Relaxed structures: Ga3Al3N5P

One point defect at a time was put into Ga3Al3N5P: N vacancy (site 1 of 5); N vacancy (site 5 of 5). The perfect cell has 24 atoms. Its lattice was held, and the atoms relaxed.

Ga3Al3N5P (Pm), relaxed in BEEF-vdW (VASP):
{"group": "Pm", "cell": {"a": 5.691, "b": 3.288, "c": 8.099, "beta": 91.08}, "sites": [["Al", "1b", 0.2039, 0.5, 0.3238], ["Al", "1b", 0.4961, 0.5, 0.9911], ["Al", "1b", 0.8299, 0.5, 0.7037], ["Ga", "1a", 0.0071, 0, 0.0101], ["Ga", "1a", 0.3308, 0, 0.6639], ["Ga", "1a", 0.6355, 0, 0.3065], ["N", "1a", 0.3238, 0, 0.4099], ["N", "1a", 0.6535, 0, 0.0613], ["N", "1a", 0.9952, 0, 0.7643], ["N", "1b", 0.1873, 0.5, 0.0869], ["N", "1b", 0.4978, 0.5, 0.7554], ["P", "1b", 0.8391, 0.5, 0.423]]}

Ga3Al3N5P (Pm), relaxed in r2SCAN+D3(BJ) (our DFT code):
{"group": "Pm", "cell": {"a": 5.603, "b": 3.245, "c": 7.982, "beta": 91.13}, "sites": [["Al", "1b", 0.2048, 0.5, 0.3242], ["Al", "1b", 0.4956, 0.5, 0.9904], ["Al", "1b", 0.8303, 0.5, 0.7048], ["Ga", "1a", 0.0072, 0, 0.0108], ["Ga", "1a", 0.3302, 0, 0.6635], ["Ga", "1a", 0.6352, 0, 0.3057], ["N", "1a", 0.325, 0, 0.4109], ["N", "1a", 0.6549, 0, 0.061], ["N", "1a", 0.9975, 0, 0.7654], ["N", "1b", 0.1858, 0.5, 0.0864], ["N", "1b", 0.4957, 0.5, 0.7541], ["P", "1b", 0.8379, 0.5, 0.4228]]}

A neutral N vacancy (site 1 of 5) in Ga3Al3N5P (Pm), 24-atom cell, relaxed in r2SCAN (our DFT code):
23
Lattice="-5.6216 3.2577 0.0423 5.6216 3.2577 -0.0423 0.0905 -3.2577 -8.0032" pbc="T T T"
Al -2.777 1.629 -7.89
Al 2.931 1.629 -7.936
N 0.082 0.019 -6.136
N 0.082 3.239 -6.136
N 2.912 1.629 -6.04
Al 0.971 -1.629 -5.743
Al 1.026 1.629 -5.63
Ga -1.778 0.026 -5.283
Ga -1.778 3.232 -5.283
P -4.638 1.629 -3.425
P 0.96 1.629 -3.37
N -1.77 -0.004 -3.241
N -1.77 3.262 -3.241
Al -1.109 1.629 -2.569
Al 4.527 1.629 -2.619
Ga 2.089 3.268 -2.473
Ga -3.533 3.247 -2.431
N -1.034 1.629 -0.669
N -1.072 4.887 -0.66
N -3.688 3.233 -0.475
N 1.934 3.283 -0.518
Ga -0.05 3.264 -0.085
Ga 5.571 3.251 -0.127

A neutral N vacancy (site 1 of 5) in Ga3Al3N5P (Pm), 24-atom cell, relaxed in PBEsol (our DFT code):
23
Lattice="-5.6211 3.2572 0.0453 5.6211 3.2572 -0.0453 0.0948 -3.2572 -8.0092" pbc="T T T"
Al -2.76 1.629 -7.871
Al 2.936 1.629 -7.939
N 0.079 0.016 -6.141
N 0.079 3.241 -6.141
N 2.915 1.629 -6.042
Al 0.987 -1.629 -5.757
Al 1.026 1.629 -5.646
Ga -1.788 0.029 -5.296
Ga -1.788 3.228 -5.296
P -4.636 1.629 -3.43
P 0.959 1.629 -3.38
N -1.768 -0.004 -3.25
N -1.768 3.261 -3.25
Al -1.113 1.629 -2.571
Al 4.526 1.629 -2.623
Ga 2.099 3.266 -2.463
Ga -3.522 3.249 -2.418
N -1.032 1.629 -0.67
N -1.067 4.886 -0.658
N -3.689 3.235 -0.467
N 1.932 3.279 -0.512
Ga -0.05 -0.005 -0.085
Ga -0.05 3.262 -0.085

A neutral N vacancy (site 1 of 5) in Ga3Al3N5P (Pm), 24-atom cell, relaxed in BEEF-vdW (VASP):
23
Lattice="-5.6907 3.2884 0.0426 5.6907 3.2884 -0.0426 0.0914 -3.2884 -8.0989" pbc="T T T"
Al 2.875 -1.644 -8.047
Al 2.963 1.644 -8.034
N 0.103 0.019 -6.204
N 0.103 3.269 -6.204
N 2.939 1.644 -6.122
Al 0.988 -1.644 -5.805
Al 1.046 1.644 -5.691
Ga -1.806 0.038 -5.35
Ga -1.806 3.25 -5.35
P -4.707 1.644 -3.469
P 0.961 1.644 -3.416
N -1.787 -0.003 -3.265
N -1.787 3.291 -3.265
Al -1.119 1.644 -2.593
Al 4.585 1.644 -2.648
Ga -3.582 3.278 -2.469
Ga 2.109 3.298 -2.512
N -1.056 1.644 -0.679
N -1.092 4.933 -0.671
N -3.728 3.263 -0.482
N 1.962 3.313 -0.525
Ga -0.051 3.295 -0.081
Ga 5.639 3.282 -0.123

A neutral N vacancy (site 1 of 5) in Ga3Al3N5P (Pm), 24-atom cell, relaxed in r2SCAN+D3(BJ) (our DFT code):
23
Lattice="-5.6024 3.2447 0.0447 5.6024 3.2447 -0.0447 0.0937 -3.2447 -7.9813" pbc="T T T"
Al -2.762 1.622 -7.859
Al 2.925 1.622 -7.913
N 0.083 0.019 -6.12
N 0.083 3.225 -6.12
N 2.906 1.622 -6.023
Al 0.973 -1.622 -5.73
Al 1.025 1.622 -5.616
Ga -1.77 0.03 -5.268
Ga -1.771 3.214 -5.268
P -4.621 1.622 -3.416
P 0.957 1.622 -3.363
N -1.763 -0.003 -3.236
N -1.763 3.248 -3.236
Al -1.104 1.622 -2.562
Al 4.513 1.622 -2.616
Ga 2.084 3.255 -2.464
Ga -3.519 3.234 -2.419
N -1.03 1.622 -0.668
N -1.07 4.867 -0.659
N -3.675 3.22 -0.469
N 1.927 3.269 -0.514
Ga 5.553 3.238 -0.131
Ga -0.05 3.252 -0.086

A neutral N vacancy (site 5 of 5) in Ga3Al3N5P (Pm), 24-atom cell, relaxed in r2SCAN (our DFT code):
23
Lattice="-5.6216 3.2577 0.0423 5.6216 3.2577 -0.0423 0.0905 -3.2577 -8.0032" pbc="T T T"
Al 2.949 1.624 -7.963
Ga -5.468 0 -7.877
Al -2.673 1.633 -7.921
N 0.058 0 -6.147
N 2.9 1.632 -6.067
N -2.721 1.626 -6.025
Al 1.036 -1.575 -5.707
Al 1.036 1.575 -5.707
Ga -1.812 0 -5.288
Ga -1.81 3.258 -5.223
P 0.903 1.658 -3.455
P -4.718 1.599 -3.413
N -1.806 0 -3.266
N -1.839 3.258 -3.196
Al -1.135 1.62 -2.553
Al 4.486 1.638 -2.595
Ga -3.61 3.258 -2.456
Ga 2.058 3.258 -2.481
N -0.994 1.599 -0.651
N -0.994 4.916 -0.651
N -3.619 3.258 -0.511
N 1.951 3.258 -0.525
Ga -0.037 3.258 -0.107

A neutral N vacancy (site 5 of 5) in Ga3Al3N5P (Pm), 24-atom cell, relaxed in PBEsol (our DFT code):
23
Lattice="-5.6211 3.2572 0.0453 5.6211 3.2572 -0.0453 0.0948 -3.2572 -8.0092" pbc="T T T"
Al 2.956 1.624 -7.967
Ga -5.465 0 -7.885
Al -2.665 1.633 -7.922
N 0.057 0 -6.151
N 2.912 1.63 -6.067
N -2.709 1.627 -6.022
Al 1.035 -1.589 -5.725
Al 1.035 1.589 -5.725
Ga -1.803 0 -5.289
Ga -1.811 3.257 -5.22
P 0.901 1.66 -3.465
P -4.72 1.597 -3.42
N -1.804 0 -3.271
N -1.84 3.257 -3.207
Al -1.139 1.621 -2.554
Al 4.482 1.636 -2.599
Ga 2.063 3.257 -2.475
Ga -3.607 3.257 -2.448
N -0.99 1.598 -0.65
N -0.99 4.916 -0.65
N -3.621 3.257 -0.502
N 1.949 3.257 -0.521
Ga -0.037 3.257 -0.106

A neutral N vacancy (site 5 of 5) in Ga3Al3N5P (Pm), 24-atom cell, relaxed in BEEF-vdW (VASP):
23
Lattice="-5.6907 3.2884 0.0426 5.6907 3.2884 -0.0426 0.0914 -3.2884 -8.0989" pbc="T T T"
Al 2.979 1.642 -8.063
Al -2.711 1.647 -8.02
Ga 0.15 3.288 -8.008
N 0.07 0 -6.213
N 2.926 1.651 -6.151
N -2.765 1.637 -6.108
Al 1.06 -1.581 -5.762
Al 1.06 1.581 -5.762
Ga -1.839 0 -5.353
Ga -1.802 3.288 -5.297
P -4.784 1.615 -3.454
P 0.906 1.674 -3.496
N -1.822 0 -3.298
N -1.855 3.288 -3.225
Al -1.146 1.636 -2.582
Al 4.545 1.652 -2.624
Ga -3.654 3.288 -2.491
Ga 2.08 3.288 -2.516
N -1.021 1.618 -0.664
N -1.021 4.959 -0.664
N -3.663 3.288 -0.515
N 1.98 3.288 -0.531
Ga -0.04 3.288 -0.105

A neutral N vacancy (site 5 of 5) in Ga3Al3N5P (Pm), 24-atom cell, relaxed in r2SCAN+D3(BJ) (our DFT code):
23
Lattice="-5.6024 3.2447 0.0447 5.6024 3.2447 -0.0447 0.0937 -3.2447 -7.9813" pbc="T T T"
Al -2.659 1.627 -7.897
Al 2.943 1.618 -7.941
Ga -5.444 0 -7.849
N 0.059 0 -6.13
N 2.895 1.624 -6.05
N -2.707 1.62 -6.006
Al 1.032 -1.575 -5.696
Al 1.032 1.575 -5.696
Ga -1.801 0 -5.271
Ga -1.799 3.245 -5.205
P 0.899 1.653 -3.45
P -4.703 1.592 -3.406
N -1.799 0 -3.257
N -1.833 3.245 -3.187
Al 4.472 1.632 -2.589
Al -1.131 1.613 -2.545
Ga 2.051 3.245 -2.473
Ga -3.599 3.245 -2.448
N -0.989 1.591 -0.648
N -0.989 4.899 -0.648
N -3.607 3.245 -0.508
N 1.945 3.245 -0.523
Ga -0.036 3.245 -0.107
